Computed properties of FeTaTe4 (P-6m2)

FeTaTe4 was derived from FeTaS4 (P-6m2; itself made from MoS2 by substitution) by replacing S by Te.

The geometry is from rev-vdW-DF2 (VASP, 450 eV cutoff) under symmetry constraints.

Computing times, on virtual CPUs of a shared server
Method | k-points | One run
rev-vdW-DF2 (VASP) | 12×12×3 | 3.7 min on 8 CPUs
One run is the wall time to compute the 6-atom cell from scratch, at fixed geometry with those k-points, plus any analysis of its bands, orbitals and charges, which differs between methods.

The density of states is a broadened average over interpolated bands, and can be 20% or more from the value at the Fermi level itself. The spins were started parallel, and another order may lie lower.

The crystal is hexagonal (P-6m2). Its primitive cell in JSON:
{"lattice_angstrom": [[-1.8154, 3.1444, 0.0], [-1.8154, -3.1444, 0.0], [0.0, 0.0, 13.2054]], "species": ["Te", "Te", "Te", "Te", "Fe", "Ta"], "fractional": [[0.6667, 0.3333, 0.3812], [0.3333, 0.6667, 0.1398], [0.6667, 0.3333, 0.6188], [0.3333, 0.6667, 0.8602], [0.3333, 0.6667, 0.5], [0.6667, 0.3333, 0.0]]}

Method | Formation energy (eV/atom) | Spin moment per atom (μB) | Volume per atom (Å³) | Density of states at E_F (states/eV per atom)
rev-vdW-DF2 | −0.177 | 0.28 | 25.13 | 0.80

It has no band gap in rev-vdW-DF2, and the states at the Fermi level are mainly Fe d, Ta d and Te p.